Computed properties of Na2InAlTe4 (I-4)

This crystal was built from Na2InGaSe4 (I-4) by replacing Ga by Al, then replacing Se by Te.

Method
VASP relaxed the cell in PBEsol, with PBE PAW potentials (Na_pv, Al, In_d, Te), a 450 eV cutoff, Gaussian smearing of 0.02 eV. That geometry also served for LDA+SOC (GPAW). A copy was also relaxed with the hybrid HSE06 (VASP) and the machine-learned potential PET-OMat-S.

Computing times, on virtual CPUs of a shared Intel Xeon server
Method | k-points | One run
PBEsol (VASP) | 5×5×5 | not given
LDA+SOC (GPAW) | 5×5×5 | 3.5 min on 2 CPUs
r2SCAN (GPAW) | 5×5×5 | 5.1 min on 4 CPUs
DD-PBE0 (VASP) | 3×3×3 | not given
HSE06 (VASP) | 3×3×3 | not given
PET-OMat-S | n/a | under 1 s on 1 CPU
One run is the wall time to compute the 8-atom cell from scratch, at fixed geometry with those k-points, plus any analysis of its bands, orbitals and charges, which differs between methods. One run of DD-PBE0 (VASP) leaves out the run for its permittivity. Semilocal runs correct the energies, forces and stresses of HSE06 (VASP) for a coarse k-mesh, and a single run's time leaves them out.

The HSE06 k-mesh is coarse, which can put its gap about 0.05 eV off.

Structure
Tetragonal, I-4 (No. 82), with a = 7.220 Å, c = 10.804 Å
Na 2a (0, 0, 0), 2d (1/2, 0, 1/4)
Al 2c (0, 1/2, 1/4)
Te 8g (0.206, 0.261, 0.3682)
In 2b (0, 0, 1/2)

Na has 4 Te at 3.09 to 3.11 Å; Al has 4 Te at 2.61 Å; In has 4 Te at 2.79 Å.

Stability
At 0 K, PBEsol finds no imaginary vibration at the zone centre.

Properties
Band gap (eV): PBEsol gives 1.67, HSE06 gives 2.56, LDA+SOC gives 1.33
Formation energy (eV/atom): PBEsol gives −0.574, HSE06 gives −0.773, PET-OMat-S gives −0.651
Volume per atom (Å³): PBEsol gives 35.20, HSE06 gives 36.25, PET-OMat-S gives 37.39
Mean static permittivity: PBEsol gives 9.3
Bulk modulus (GPa): PBEsol gives 20, PET-OMat-S gives 21
Harmonic-mean electron mass (m_e): PBEsol gives 0.207, HSE06 gives 0.241, LDA+SOC gives 0.184
Harmonic-mean hole mass (m_e): PBEsol gives 0.44, HSE06 gives 0.51, LDA+SOC gives 0.35
Long-wavelength refractive index: PBEsol gives 2.50
Shear modulus (GPa): PBEsol gives 5, PET-OMat-S gives 7
Debye temperature from elasticity (K): PBEsol gives 118, PET-OMat-S gives 136

In PBEsol the gap is direct; the valence edge is mainly Te p.